Relaxed structures: Au3Ag

One point defect at a time was put into Au3Ag: Ag vacancy; Au-on-Ag antisite. The perfect cell has 32 atoms. Its lattice was held, and the atoms relaxed.

A neutral Ag vacancy in Au3Ag (Pmm2), 32-atom cell, relaxed in r2SCAN (VASP):
{"group": "Imm2", "cell": {"a": 9.656, "b": 11.527, "c": 10.079}, "sites": [["Ag", "2a", 0, 0, 0.0006], ["Ag", "2a", 0, 0, 0.501], ["Ag", "2b", 0, 0.5, 0.5008], ["Ag", "4d", 0, 0.2496, 0.5004], ["Ag", "4d", 0, 0.2569, 0.0011], ["Au", "4c", 0.2453, 0.5, 0.1631], ["Au", "4c", 0.249, 0.5, 0.6666], ["Au", "4d", 0, 0.1255, 0.2488], ["Au", "4d", 0, 0.1255, 0.7517], ["Au", "4d", 0, 0.3769, 0.249], ["Au", "4d", 0, 0.3769, 0.7538], ["Au", "8e", 0.2474, 0.3762, 0.9169], ["Au", "8e", 0.2494, 0.1252, 0.9164], ["Au", "8e", 0.2499, 0.2493, 0.665]]}

A neutral Ag vacancy in Au3Ag (Pmm2), 32-atom cell, relaxed in PBEsol (VASP):
{"group": "Imm2", "cell": {"a": 9.531, "b": 11.403, "c": 9.956}, "sites": [["Ag", "2a", 0, 0, 0.5008], ["Ag", "2b", 0, 0.5, 0.0004], ["Ag", "2b", 0, 0.5, 0.5006], ["Ag", "4d", 0, 0.2439, 0.0009], ["Ag", "4d", 0, 0.2503, 0.5003], ["Au", "4c", 0.2459, 0, 0.1637], ["Au", "4c", 0.2493, 0, 0.6666], ["Au", "4d", 0, 0.1232, 0.2487], ["Au", "4d", 0, 0.1233, 0.7537], ["Au", "4d", 0, 0.3745, 0.7512], ["Au", "4d", 0, 0.3745, 0.249], ["Au", "8e", 0.2475, 0.1239, 0.9171], ["Au", "8e", 0.2495, 0.3748, 0.9163], ["Au", "8e", 0.2498, 0.2505, 0.6653]]}

A neutral Au-on-Ag antisite in Au3Ag (Pmm2), 32-atom cell, relaxed in r2SCAN (VASP):
{"group": "Imm2", "cell": {"a": 9.656, "b": 11.527, "c": 10.079}, "sites": [["Ag", "2a", 0, 0, 0.5002], ["Ag", "2b", 0, 0.5, 0.0001], ["Ag", "2b", 0, 0.5, 0.5004], ["Ag", "4d", 0, 0.2495, 0.5002], ["Ag", "4d", 0, 0.2503, 0.0004], ["Au", "2a", 0, 0, 0.0002], ["Au", "4c", 0.2491, 0.5, 0.666], ["Au", "4c", 0.2493, 0.5, 0.1649], ["Au", "4d", 0, 0.1249, 0.7501], ["Au", "4d", 0, 0.1251, 0.2503], ["Au", "4d", 0, 0.3749, 0.7503], ["Au", "4d", 0, 0.3749, 0.2508], ["Au", "8e", 0.2492, 0.375, 0.417], ["Au", "8e", 0.2496, 0.2494, 0.6661], ["Au", "8e", 0.25, 0.1252, 0.4164]]}

A neutral Au-on-Ag antisite in Au3Ag (Pmm2), 32-atom cell, relaxed in PBEsol (VASP):
{"group": "Imm2", "cell": {"a": 9.531, "b": 11.403, "c": 9.956}, "sites": [["Ag", "2a", 0, 0, 0.0001], ["Ag", "2a", 0, 0, 0.5004], ["Ag", "2b", 0, 0.5, 0.5002], ["Ag", "4d", 0, 0.2496, 0.0004], ["Ag", "4d", 0, 0.2504, 0.5002], ["Au", "2b", 0, 0.5, 0.0002], ["Au", "4c", 0.2492, 0, 0.666], ["Au", "4c", 0.2494, 0, 0.1652], ["Au", "4d", 0, 0.125, 0.7503], ["Au", "4d", 0, 0.1251, 0.2507], ["Au", "4d", 0, 0.3749, 0.2503], ["Au", "4d", 0, 0.3751, 0.7501], ["Au", "8e", 0.2494, 0.125, 0.4168], ["Au", "8e", 0.2497, 0.2505, 0.6662], ["Au", "8e", 0.25, 0.3749, 0.4164]]}
